Relaxed structures: Cu3VS4

In Cu3VS4, every V atom was replaced by As, Nb, Sb or Ta. Each began in the structure of Cu3VS4, and the atoms and the lattice relaxed within its symmetry.

Cu3VS4 (P-43m), relaxed in revTPSS (VASP):
{"group": "P-43m", "cell": {"a": 5.369}, "sites": [["Cu", "3d", 0, 0, 0.5], ["S", "4e", 0.2389, 0.2389, 0.2389], ["V", "1a", 0, 0, 0]]}

Cu3AsS4 (P-43m), unstable to distortion according to a learned potential, relaxed in PBEsol (GPAW):
{"group": "P-43m", "cell": {"a": 5.157}, "sites": [["As", "1a", 0, 0, 0], ["Cu", "3d", 0, 0, 0.5], ["S", "4e", 0.2805, 0.2805, 0.2805]]}

Cu3AsS4 (P-43m), unstable to distortion according to a learned potential, relaxed in revTPSS (VASP):
{"group": "P-43m", "cell": {"a": 5.183}, "sites": [["As", "1a", 0, 0, 0], ["Cu", "3d", 0, 0, 0.5], ["S", "4e", 0.28, 0.28, 0.28]]}

Cu3NbS4 (P-43m), relaxed in PBEsol (GPAW):
{"group": "P-43m", "cell": {"a": 5.435}, "sites": [["Cu", "3d", 0, 0, 0.5], ["Nb", "1a", 0, 0, 0], ["S", "4e", 0.2449, 0.2449, 0.2449]]}

Cu3NbS4 (P-43m), relaxed in revTPSS (VASP):
{"group": "P-43m", "cell": {"a": 5.474}, "sites": [["Cu", "3d", 0, 0, 0.5], ["Nb", "1a", 0, 0, 0], ["S", "4e", 0.2456, 0.2456, 0.2456]]}

Cu3SbS4 (P-43m), relaxed in PBEsol (GPAW) (doubtful):
{"group": "P-43m", "cell": {"a": 5.36}, "sites": [["Cu", "3d", 0, 0, 0.5], ["S", "4e", 0.2681, 0.2681, 0.2681], ["Sb", "1a", 0, 0, 0]]}

Cu3SbS4 (P-43m), relaxed in revTPSS (VASP):
{"group": "P-43m", "cell": {"a": 5.411}, "sites": [["Cu", "3d", 0, 0, 0.5], ["S", "4e", 0.2643, 0.2643, 0.2643], ["Sb", "1a", 0, 0, 0]]}

Cu3TaS4 (P-43m), relaxed in revTPSS (VASP):
{"group": "P-43m", "cell": {"a": 5.481}, "sites": [["Cu", "3d", 0, 0, 0.5], ["S", "4e", 0.2441, 0.2441, 0.2441], ["Ta", "1a", 0, 0, 0]]}

Cu3NbS4 (P-43m), held on the lattice of Cu3VS4, relaxed in PBEsol (GPAW):
{"group": "P-43m", "cell": {"a": 5.335}, "sites": [["Cu", "3d", 0, 0, 0.5], ["Nb", "1a", 0, 0, 0], ["S", "4e", 0.2497, 0.2497, 0.2497]]}

Cu3NbS4 (P-43m), held on the lattice of Cu3VS4, relaxed in revTPSS (VASP):
{"group": "P-43m", "cell": {"a": 5.367}, "sites": [["Cu", "3d", 0, 0, 0.5], ["Nb", "1a", 0, 0, 0], ["S", "4e", 0.2508, 0.2508, 0.2508]]}
